Relaxed structures: WMo7Ir5Pt3

A uniaxial stress strained WMo7Ir5Pt3 along [001]. Positive strain is tensile. Indices refer to the conventional cell of the ordered crystal (Pm). The atoms and the rest of the lattice relaxed, so that the only stress is the imposed one.

WMo7Ir5Pt3 (Pm), relaxed in r2SCAN+rVV10 (VASP):
{"group": "Pm", "cell": {"a": 6.594, "b": 2.744, "c": 13.176, "beta": 95.1}, "sites": [["Ir", "1b", 0.0378, 0.5, 0.8557], ["Ir", "1b", 0.0405, 0.5, 0.3552], ["Ir", "1b", 0.46, 0.5, 0.8944], ["Ir", "1b", 0.9611, 0.5, 0.6449], ["Ir", "1b", 0.9622, 0.5, 0.1438], ["Mo", "1a", 0.2027, 0, 0.5198], ["Mo", "1a", 0.2841, 0, 0.2286], ["Mo", "1a", 0.2876, 0, 0.7318], ["Mo", "1a", 0.7128, 0, 0.7724], ["Mo", "1a", 0.7173, 0, 0.2707], ["Mo", "1a", 0.7904, 0, 0.9777], ["Mo", "1a", 0.7975, 0, 0.4811], ["Pt", "1b", 0.4614, 0.5, 0.3947], ["Pt", "1b", 0.5384, 0.5, 0.6055], ["Pt", "1b", 0.5395, 0.5, 0.1054], ["W", "1a", 0.2067, 0, 0.0183]]}

WMo7Ir5Pt3 (Pm), -1% uniaxial strain along [001], relaxed in PBEsol (VASP):
{"group": "Pm", "cell": {"a": 6.589, "b": 2.741, "c": 12.993, "beta": 94.95}, "sites": [["Ir", "1b", 0.0376, 0.5, 0.8552], ["Ir", "1b", 0.0405, 0.5, 0.3556], ["Ir", "1b", 0.4602, 0.5, 0.8939], ["Ir", "1b", 0.9608, 0.5, 0.6446], ["Ir", "1b", 0.9617, 0.5, 0.1441], ["Mo", "1a", 0.2039, 0, 0.5201], ["Mo", "1a", 0.2839, 0, 0.2289], ["Mo", "1a", 0.287, 0, 0.7311], ["Mo", "1a", 0.7131, 0, 0.7722], ["Mo", "1a", 0.7174, 0, 0.2711], ["Mo", "1a", 0.7899, 0, 0.9779], ["Mo", "1a", 0.7964, 0, 0.4808], ["Pt", "1b", 0.4609, 0.5, 0.3947], ["Pt", "1b", 0.5389, 0.5, 0.6055], ["Pt", "1b", 0.5403, 0.5, 0.1057], ["W", "1a", 0.2075, 0, 0.0185]]}

WMo7Ir5Pt3 (Pm), -1% uniaxial strain along [001], relaxed in r2SCAN+rVV10 (VASP):
{"group": "Pm", "cell": {"a": 6.617, "b": 2.749, "c": 13.044, "beta": 95.0}, "sites": [["Ir", "1b", 0.0378, 0.5, 0.8559], ["Ir", "1b", 0.0408, 0.5, 0.3554], ["Ir", "1b", 0.4598, 0.5, 0.8941], ["Ir", "1b", 0.9609, 0.5, 0.6447], ["Ir", "1b", 0.9618, 0.5, 0.1436], ["Mo", "1a", 0.2035, 0, 0.5201], ["Mo", "1a", 0.2831, 0, 0.2283], ["Mo", "1a", 0.2866, 0, 0.7313], ["Mo", "1a", 0.7136, 0, 0.7726], ["Mo", "1a", 0.7183, 0, 0.2712], ["Mo", "1a", 0.7898, 0, 0.9776], ["Mo", "1a", 0.7968, 0, 0.4808], ["Pt", "1b", 0.4613, 0.5, 0.3944], ["Pt", "1b", 0.5386, 0.5, 0.6057], ["Pt", "1b", 0.5396, 0.5, 0.1057], ["W", "1a", 0.2076, 0, 0.0186]]}

WMo7Ir5Pt3 (Pm), +1% uniaxial strain along [001], relaxed in PBEsol (VASP):
{"group": "Pm", "cell": {"a": 6.545, "b": 2.731, "c": 13.255, "beta": 95.12}, "sites": [["Ir", "1b", 0.0375, 0.5, 0.8551], ["Ir", "1b", 0.0401, 0.5, 0.3553], ["Ir", "1b", 0.4604, 0.5, 0.8942], ["Ir", "1b", 0.9611, 0.5, 0.6449], ["Ir", "1b", 0.9623, 0.5, 0.1443], ["Mo", "1a", 0.2029, 0, 0.5198], ["Mo", "1a", 0.2853, 0, 0.2294], ["Mo", "1a", 0.2882, 0, 0.7319], ["Mo", "1a", 0.7121, 0, 0.7719], ["Mo", "1a", 0.7161, 0, 0.2704], ["Mo", "1a", 0.7906, 0, 0.9779], ["Mo", "1a", 0.7973, 0, 0.4812], ["Pt", "1b", 0.4611, 0.5, 0.395], ["Pt", "1b", 0.5386, 0.5, 0.6054], ["Pt", "1b", 0.5402, 0.5, 0.1052], ["W", "1a", 0.2063, 0, 0.018]]}

WMo7Ir5Pt3 (Pm), +1% uniaxial strain along [001], relaxed in r2SCAN+rVV10 (VASP):
{"group": "Pm", "cell": {"a": 6.572, "b": 2.74, "c": 13.308, "beta": 95.18}, "sites": [["Ir", "1b", 0.0377, 0.5, 0.8556], ["Ir", "1b", 0.0401, 0.5, 0.3551], ["Ir", "1b", 0.4602, 0.5, 0.8946], ["Ir", "1b", 0.9614, 0.5, 0.6451], ["Ir", "1b", 0.9626, 0.5, 0.1439], ["Mo", "1a", 0.202, 0, 0.5195], ["Mo", "1a", 0.285, 0, 0.229], ["Mo", "1a", 0.2885, 0, 0.7324], ["Mo", "1a", 0.7121, 0, 0.7722], ["Mo", "1a", 0.7163, 0, 0.2702], ["Mo", "1a", 0.7911, 0, 0.9779], ["Mo", "1a", 0.7981, 0, 0.4814], ["Pt", "1b", 0.4616, 0.5, 0.3949], ["Pt", "1b", 0.5382, 0.5, 0.6055], ["Pt", "1b", 0.5393, 0.5, 0.1051], ["W", "1a", 0.2058, 0, 0.0179]]}

WMo7Ir5Pt3 (Pm), +2% uniaxial strain along [001], relaxed in PBEsol (VASP):
{"group": "Pm", "cell": {"a": 6.524, "b": 2.727, "c": 13.387, "beta": 95.18}, "sites": [["Ir", "1b", 0.0374, 0.5, 0.855], ["Ir", "1b", 0.0397, 0.5, 0.3552], ["Ir", "1b", 0.4606, 0.5, 0.8943], ["Ir", "1b", 0.9614, 0.5, 0.645], ["Ir", "1b", 0.9628, 0.5, 0.1443], ["Mo", "1a", 0.2024, 0, 0.5195], ["Mo", "1a", 0.2861, 0, 0.2297], ["Mo", "1a", 0.2888, 0, 0.7325], ["Mo", "1a", 0.7116, 0, 0.7717], ["Mo", "1a", 0.7154, 0, 0.2699], ["Mo", "1a", 0.7909, 0, 0.9781], ["Mo", "1a", 0.7978, 0, 0.4815], ["Pt", "1b", 0.4613, 0.5, 0.3951], ["Pt", "1b", 0.5384, 0.5, 0.6055], ["Pt", "1b", 0.54, 0.5, 0.105], ["W", "1a", 0.2056, 0, 0.0176]]}

WMo7Ir5Pt3 (Pm), +2% uniaxial strain along [001], relaxed in r2SCAN+rVV10 (VASP):
{"group": "Pm", "cell": {"a": 6.549, "b": 2.735, "c": 13.44, "beta": 95.23}, "sites": [["Ir", "1b", 0.0375, 0.5, 0.8555], ["Ir", "1b", 0.0395, 0.5, 0.355], ["Ir", "1b", 0.4605, 0.5, 0.8948], ["Ir", "1b", 0.9618, 0.5, 0.6452], ["Ir", "1b", 0.9632, 0.5, 0.1439], ["Mo", "1a", 0.2014, 0, 0.5191], ["Mo", "1a", 0.286, 0, 0.2295], ["Mo", "1a", 0.2895, 0, 0.7331], ["Mo", "1a", 0.7114, 0, 0.7718], ["Mo", "1a", 0.7153, 0, 0.2695], ["Mo", "1a", "19/24", 0, 0.9781], ["Mo", "1a", 0.7987, 0, 0.4818], ["Pt", "1b", 0.4618, 0.5, 0.3951], ["Pt", "1b", 0.5378, 0.5, 0.6055], ["Pt", "1b", 0.539, 0.5, 0.1048], ["W", "1a", 0.2049, 0, 0.0173]]}

WMo7Ir5Pt3 (Pm), +2% uniaxial strain along [001], other dimensions held, relaxed in PBEsol (VASP):
{"group": "Pm", "cell": {"a": 6.568, "b": 2.736, "c": 13.387, "beta": 95.15}, "sites": [["Ir", "1b", 0.0374, 0.5, 0.8551], ["Ir", "1b", 0.0399, 0.5, 0.3552], ["Ir", "1b", 0.4604, 0.5, 0.8943], ["Ir", "1b", 0.9613, 0.5, 0.645], ["Ir", "1b", 0.9627, 0.5, 0.1442], ["Mo", "1a", 0.2023, 0, 0.5195], ["Mo", "1a", 0.2854, 0, 0.2295], ["Mo", "1a", 0.2885, 0, 0.7324], ["Mo", "1a", 0.712, 0, 0.772], ["Mo", "1a", 0.7161, 0, 0.2701], ["Mo", "1a", 0.7907, 0, 0.9779], ["Mo", "1a", 0.7979, 0, 0.4815], ["Pt", "1b", 0.4613, 0.5, 0.395], ["Pt", "1b", 0.5384, 0.5, 0.6056], ["Pt", "1b", 0.54, 0.5, 0.1051], ["W", "1a", 0.2057, 0, 0.0177]]}

WMo7Ir5Pt3 (Pm), +2% uniaxial strain along [001], other dimensions held, relaxed in r2SCAN+rVV10 (VASP):
{"group": "Pm", "cell": {"a": 6.595, "b": 2.744, "c": 13.44, "beta": 95.2}, "sites": [["Ir", "1b", 0.0376, 0.5, 0.8556], ["Ir", "1b", 0.0398, 0.5, 0.355], ["Ir", "1b", 0.4603, 0.5, 0.8947], ["Ir", "1b", 0.9617, 0.5, 0.6452], ["Ir", "1b", 0.963, 0.5, 0.1438], ["Mo", "1a", 0.2013, 0, 0.5191], ["Mo", "1a", 0.2852, 0, 0.2291], ["Mo", "1a", 0.2891, 0, 0.733], ["Mo", "1a", 0.7119, 0, 0.7721], ["Mo", "1a", 0.7161, 0, 0.2698], ["Mo", "1a", 0.7914, 0, 0.978], ["Mo", "1a", 0.7988, 0, 0.4818], ["Pt", "1b", 0.4618, 0.5, 0.3949], ["Pt", "1b", 0.5379, 0.5, 0.6056], ["Pt", "1b", 0.539, 0.5, 0.1049], ["W", "1a", 0.2051, 0, 0.0175]]}
